Ag2Ni3Sn2 (Cm)

The starting structure is that of Ni3Sn4 (C2/m), with 1/2 of the Sn replaced by Ag in one ordered arrangement.

How was it computed?
VASP relaxed the cell in PBEsol, with PBE PAW potentials (Ni, Ag, Sn_d), a 450 eV cutoff, Gaussian smearing of 0.1 eV. A copy was also relaxed with the machine-learned potential MACE-MPA-0.

Computing times, on virtual CPUs of a shared server
Method | k-points | One run
PBEsol (VASP) | 11×11×9 | 3 min on 6 CPUs
LAK (VASP) | 11×11×9 | 7 min on 16 CPUs
MACE-MPA-0 | n/a | under 1 s on 1 CPU
One run is the wall time to compute the 7-atom cell from scratch, at fixed geometry with those k-points, plus any analysis of its bands, orbitals and charges, which differs between methods.

The density of states is a broadened average over interpolated bands, and can be 20% or more from the value at the Fermi level itself. The properties listed below are for a state with no moment on Ni.

Where are the atoms?
The crystal is monoclinic (Cm). Its primitive cell in extended XYZ format, in Å:
7
Lattice="5.3916 2.573 -2.0045 5.3916 2.573 2.0045 0.226 -5.1472 0" pbc="T T T"
Ni 10.732 4.986 0
Ni 2.423 -0.624 0
Ni 8.712 0.671 0
Ag 4.975 -1.219 0
Ag 1.851 -3.233 0
Sn 6.247 1.295 0
Sn 8.872 3.265 0

What does the calculation predict?
Formation energy (eV/atom): PBEsol gives 0.004, MACE-MPA-0 gives 0.024
Volume per atom (Å³): PBEsol gives 16.23, MACE-MPA-0 gives 17.21
Bulk modulus (GPa): MACE-MPA-0 gives 83
Density of states at E_F (states/eV per atom): PBEsol gives 0.61

It has no band gap in PBEsol, and the states at the Fermi level are mainly Ni d.

What is known of its stability?
At 0 K, MACE-MPA-0 finds no imaginary vibration in a supercell of 56 atoms.